Relaxed structures: Sb2Te

In Sb2Te, one Sb atom in 24 (site 2 of 3) was replaced by P, Fe or In. All runs used one cell of 36 atoms, in which the atoms and the lattice relaxed.

Sb2Te (P-3m1), relaxed in r2SCAN+rVV10:
{"group": "P-3m1", "cell": {"a": 4.313, "c": 17.776}, "sites": [["Sb", "2c", 0, 0, 0.349], ["Sb", "2d", "1/3", "2/3", 0.1102], ["Sb", "2d", "1/3", "2/3", 0.4343], ["Te", "1a", 0, 0, 0], ["Te", "2d", "1/3", "2/3", 0.795]]}

P substituting for Sb (site 2 of 3) in Sb2Te (P-3m1), 1 in 24, relaxed in r2SCAN+rVV10:
{"group": "P3m1", "cell": {"a": 8.589, "c": 17.77}, "sites": [["P", "1a", 0, 0, 0.1393], ["Sb", "1a", 0, 0, 0.4341], ["Sb", "1b", "1/3", "2/3", 0.5644], ["Sb", "1b", "1/3", "2/3", 0.9067], ["Sb", "1c", "2/3", "1/3", 0.3448], ["Sb", "1c", "2/3", "1/3", 0.6523], ["Sb", "3d", 0.0053, 0.5027, 0.1056], ["Sb", "3d", 0.166, 0.3319, 0.3472], ["Sb", "3d", 0.1665, 0.333, 0.6498], ["Sb", "3d", 0.3355, 0.1677, 0.5648], ["Sb", "3d", 0.337, 0.1685, 0.8856], ["Sb", "3d", 0.5004, 0.0009, 0.4317], ["Te", "1a", 0, 0, 0.792], ["Te", "1b", "1/3", "2/3", 0.203], ["Te", "1c", "2/3", "1/3", 0.9975], ["Te", "3d", 0.006, 0.503, 0.796], ["Te", "3d", 0.1631, 0.3263, 0.0038], ["Te", "3d", 0.3146, 0.1573, 0.2041]]}

P substituting for Sb (site 2 of 3) in Sb2Te (P-3m1), 1 in 24, relaxed in rVV10:
{"group": "P3m1", "cell": {"a": 8.778, "c": 17.992}, "sites": [["P", "1a", 0, 0, 0.1374], ["Sb", "1a", 0, 0, 0.4329], ["Sb", "1b", "1/3", "2/3", 0.5662], ["Sb", "1b", "1/3", "2/3", 0.9058], ["Sb", "1c", "2/3", "1/3", 0.3425], ["Sb", "1c", "2/3", "1/3", 0.6548], ["Sb", "3d", 0.0049, 0.5025, 0.1066], ["Sb", "3d", 0.166, 0.3321, 0.3456], ["Sb", "3d", 0.1666, 0.3332, 0.6519], ["Sb", "3d", 0.3357, 0.1679, 0.5667], ["Sb", "3d", 0.3367, 0.1684, 0.885], ["Sb", "3d", 0.5007, 0.0014, 0.4301], ["Te", "1a", 0, 0, 0.7917], ["Te", "1b", "1/3", "2/3", 0.2043], ["Te", "1c", "2/3", "1/3", 0.9981], ["Te", "3d", 0.0061, 0.5031, 0.7951], ["Te", "3d", 0.1632, 0.3263, 0.0037], ["Te", "3d", 0.3141, 0.157, 0.2039]]}

Fe substituting for Sb (site 2 of 3) in Sb2Te (P-3m1), 1 in 24, spin-polarized, relaxed in r2SCAN+rVV10:
{"group": "P3m1", "cell": {"a": 8.54, "c": 17.854}, "sites": [["Fe", "1a", 0, 0, 0.1044], ["Sb", "1a", 0, 0, 0.4324], ["Sb", "1b", "1/3", "2/3", 0.5653], ["Sb", "1b", "1/3", "2/3", 0.8953], ["Sb", "1c", "2/3", "1/3", 0.3433], ["Sb", "1c", "2/3", "1/3", 0.6523], ["Sb", "3d", 0.1659, 0.3317, 0.3457], ["Sb", "3d", 0.167, 0.3339, 0.6517], ["Sb", "3d", 0.3296, 0.1648, 0.8942], ["Sb", "3d", 0.3339, 0.167, 0.5659], ["Sb", "3d", 0.5011, 0.0022, 0.4306], ["Sb", "3d", 0.5012, 0.0023, 0.1123], ["Te", "1a", 0, 0, 0.7952], ["Te", "1b", "1/3", "2/3", 0.2073], ["Te", "1c", "2/3", "1/3", 0.001], ["Te", "3d", 0.0031, 0.5016, 0.7988], ["Te", "3d", 0.1575, 0.3151, 0.0061], ["Te", "3d", 0.3099, 0.155, 0.1959]]}

Fe substituting for Sb (site 2 of 3) in Sb2Te (P-3m1), 1 in 24, spin-polarized, relaxed in rVV10:
{"group": "P3m1", "cell": {"a": 8.734, "c": 18.007}, "sites": [["Fe", "1a", 0, 0, 0.1055], ["Sb", "1a", 0, 0, 0.4316], ["Sb", "1b", "1/3", "2/3", 0.5665], ["Sb", "1b", "1/3", "2/3", 0.8958], ["Sb", "1c", "2/3", "1/3", 0.3398], ["Sb", "1c", "2/3", "1/3", 0.6549], ["Sb", "3d", 0.1656, 0.3312, 0.3441], ["Sb", "3d", 0.167, 0.3341, 0.6535], ["Sb", "3d", 0.3301, 0.1651, 0.8927], ["Sb", "3d", 0.3345, 0.1673, 0.5676], ["Sb", "3d", 0.501, 0.0019, 0.1131], ["Sb", "3d", 0.5017, 0.0033, 0.4288], ["Te", "1a", 0, 0, 0.7937], ["Te", "1b", "1/3", "2/3", 0.2077], ["Te", "1c", "2/3", "1/3", 0.0006], ["Te", "3d", 0.0042, 0.5021, 0.7977], ["Te", "3d", 0.1557, 0.3113, 0.0075], ["Te", "3d", 0.3051, 0.1526, 0.1963]]}

In substituting for Sb (site 2 of 3) in Sb2Te (P-3m1), 1 in 24, relaxed in r2SCAN+rVV10:
{"group": "P3m1", "cell": {"a": 8.59, "c": 17.831}, "sites": [["In", "1a", 0, 0, 0.1067], ["Sb", "1a", 0, 0, 0.4346], ["Sb", "1b", "1/3", "2/3", 0.5653], ["Sb", "1b", "1/3", "2/3", 0.8914], ["Sb", "1c", "2/3", "1/3", 0.3477], ["Sb", "1c", "2/3", "1/3", 0.6522], ["Sb", "3d", 0.1666, 0.3332, 0.349], ["Sb", "3d", 0.167, 0.3341, 0.6514], ["Sb", "3d", 0.3324, 0.1662, 0.8902], ["Sb", "3d", 0.3334, 0.1667, 0.5662], ["Sb", "3d", 0.5004, 0.0008, 0.4341], ["Sb", "3d", 0.501, 0.002, 0.1118], ["Te", "1a", 0, 0, 0.7937], ["Te", "1b", "1/3", "2/3", 0.2067], ["Te", "1c", "2/3", "1/3", 0], ["Te", "3d", 0.0001, 0.5001, 0.7948], ["Te", "3d", 0.165, 0.3301, 0.0001], ["Te", "3d", 0.331, 0.1655, 0.2031]]}

In substituting for Sb (site 2 of 3) in Sb2Te (P-3m1), 1 in 24, relaxed in rVV10:
{"group": "P3m1", "cell": {"a": 8.787, "c": 18.043}, "sites": [["In", "1a", 0, 0, 0.1089], ["Sb", "1a", 0, 0, 0.4327], ["Sb", "1b", "1/3", "2/3", 0.5669], ["Sb", "1b", "1/3", "2/3", 0.8927], ["Sb", "1c", "2/3", "1/3", 0.3447], ["Sb", "1c", "2/3", "1/3", 0.6545], ["Sb", "3d", 0.1667, 0.3333, 0.347], ["Sb", "3d", 0.1669, 0.3339, 0.6531], ["Sb", "3d", 0.3333, 0.1666, 0.8887], ["Sb", "3d", 0.3338, 0.1669, 0.5678], ["Sb", "3d", 0.5005, 0.001, 0.4321], ["Sb", "3d", 0.5012, 0.0023, 0.1128], ["Te", "1a", 0, 0, 0.7929], ["Te", "1b", "1/3", "2/3", 0.2074], ["Te", "1c", "2/3", "1/3", 0], ["Te", "3d", 0.0003, 0.5002, 0.7937], ["Te", "3d", 0.1659, 0.3317, 0.9994], ["Te", "3d", 0.3333, 0.1666, 0.2052]]}
